Relaxed structures: NiSe

Hydrostatic pressure was applied to NiSe. The atoms and the lattice relaxed at each pressure.

NiSe (P63/mmc), relaxed in SCAN (GPAW):
{"group": "P6_3/mmc", "cell": {"a": 3.65, "c": 5.206}, "sites": [["Ni", "2a", 0, 0, 0], ["Se", "2c", "1/3", "2/3", 0.25]]}

NiSe (P63/mmc), at 2.5 GPa, relaxed in r2SCAN (VASP):
{"group": "P6_3/mmc", "cell": {"a": 3.631, "c": 5.221}, "sites": [["Ni", "2a", 0, 0, 0], ["Se", "2c", "1/3", "2/3", 0.25]]}

NiSe (P63/mmc), at 2.5 GPa, relaxed in PBEsol (VASP):
{"group": "P6_3/mmc", "cell": {"a": 3.632, "c": 5.071}, "sites": [["Ni", "2a", 0, 0, 0], ["Se", "2c", "1/3", "2/3", 0.25]]}

NiSe (P63/mmc), at 2.5 GPa, relaxed in LDA (Quantum ESPRESSO):
{"group": "P6_3/mmc", "cell": {"a": 3.604, "c": 5.011}, "sites": [["Ni", "2a", 0, 0, 0], ["Se", "2c", "1/3", "2/3", 0.25]]}

NiSe (P63/mmc), at 2.5 GPa, relaxed in SCAN (GPAW):
{"group": "P6_3/mmc", "cell": {"a": 3.629, "c": 5.168}, "sites": [["Ni", "2a", 0, 0, 0], ["Se", "2c", "1/3", "2/3", 0.25]]}

NiSe (P63/mmc), at 5 GPa, relaxed in r2SCAN (VASP):
{"group": "P6_3/mmc", "cell": {"a": 3.613, "c": 5.182}, "sites": [["Ni", "2a", 0, 0, 0], ["Se", "2c", "1/3", "2/3", 0.25]]}

NiSe (P63/mmc), at 5 GPa, relaxed in PBEsol (VASP):
{"group": "P6_3/mmc", "cell": {"a": 3.614, "c": 5.041}, "sites": [["Ni", "2a", 0, 0, 0], ["Se", "2c", "1/3", "2/3", 0.25]]}

NiSe (P63/mmc), at 5 GPa, relaxed in LDA (Quantum ESPRESSO):
{"group": "P6_3/mmc", "cell": {"a": 3.587, "c": 4.983}, "sites": [["Ni", "2a", 0, 0, 0], ["Se", "2c", "1/3", "2/3", 0.25]]}

NiSe (P63/mmc), at 5 GPa, relaxed in SCAN (GPAW):
{"group": "P6_3/mmc", "cell": {"a": 3.61, "c": 5.131}, "sites": [["Ni", "2a", 0, 0, 0], ["Se", "2c", "1/3", "2/3", 0.25]]}

NiSe (P63/mmc), at 7.5 GPa, relaxed in r2SCAN (VASP):
{"group": "P6_3/mmc", "cell": {"a": 3.595, "c": 5.149}, "sites": [["Ni", "2a", 0, 0, 0], ["Se", "2c", "1/3", "2/3", 0.25]]}

NiSe (P63/mmc), at 7.5 GPa, relaxed in PBEsol (VASP):
{"group": "P6_3/mmc", "cell": {"a": 3.597, "c": 5.012}, "sites": [["Ni", "2a", 0, 0, 0], ["Se", "2c", "1/3", "2/3", 0.25]]}

NiSe (P63/mmc), at 7.5 GPa, relaxed in LDA (Quantum ESPRESSO):
{"group": "P6_3/mmc", "cell": {"a": 3.571, "c": 4.959}, "sites": [["Ni", "2a", 0, 0, 0], ["Se", "2c", "1/3", "2/3", 0.25]]}

NiSe (P63/mmc), at 7.5 GPa, relaxed in SCAN (GPAW):
{"group": "P6_3/mmc", "cell": {"a": 3.593, "c": 5.097}, "sites": [["Ni", "2a", 0, 0, 0], ["Se", "2c", "1/3", "2/3", 0.25]]}
